Relaxed structures: BiInSb2Te6

Sheets with different numbers of (100) layers were taken from layered BiInSb2Te6, stacked as in the bulk. Indices refer to the conventional cell of the ordered crystal (Cm). Each sheet stands free in vacuum, and its atoms and in-plane lattice relaxed.

BiInSb2Te6 (Cm), relaxed in PBE+D3(BJ) (VASP):
{"group": "Cm", "cell": {"a": 20.021, "b": 4.302, "c": 7.409, "beta": 97.67}, "sites": [["Bi", "2a", 0.0987, 0.5, 0.2021], ["In", "2a", 0.3987, 0, 0.8029], ["Sb", "2a", 0.0986, 0, 0.6991], ["Sb", "2a", 0.4009, 0.5, 0.301], ["Te", "2a", 0.1865, 0.5, 0.8893], ["Te", "2a", 0.1871, 0, 0.4038], ["Te", "2a", 0.3155, 0, 0.1053], ["Te", "2a", 0.3204, 0.5, 0.6048], ["Te", "2a", 0.4954, 0.5, 0.9862], ["Te", "2a", 0.4983, 0, 0.5055]]}

A sheet of BiInSb2Te6 (Cm), 1 layer, relaxed in PBE+D3(BJ) (VASP):
10
Lattice="4.269 0 0 0 7.3537 0 0 0 20.3719" pbc="T T F"
Te 0 2.475 6.473
Te 2.134 6.055 6.491
Bi 2.134 1.222 8.244
Sb 0 4.883 8.231
Te 2.134 3.739 10.238
Te 0 7.266 10.302
Sb 0 2.477 12.195
In 2.134 6.153 12.256
Te 0 4.922 13.818
Te 2.134 1.252 13.87

A sheet of BiInSb2Te6 (Cm), 2 layers, relaxed in PBE+D3(BJ) (VASP):
20
Lattice="4.2841 0 0 0 7.3779 0 0 0 30.2923" pbc="T T F"
Te 0 2.495 6.453
Te 2.142 6.066 6.476
Bi 2.142 1.234 8.205
Sb 0 4.906 8.217
Te 2.142 3.745 10.207
Te 0 7.3 10.268
Sb 0 2.496 12.159
In 2.142 6.201 12.204
Te 0 4.951 13.763
Te 2.142 1.277 13.854
Te 0 0.022 16.445
Te 2.142 3.8 16.438
Bi 0 2.546 18.212
Sb 2.142 6.218 18.194
Te 0 5.073 20.19
Te 2.142 1.228 20.251
Sb 2.142 3.806 22.137
In 0 0.118 22.204
Te 0 2.582 23.807
Te 2.142 6.255 23.757
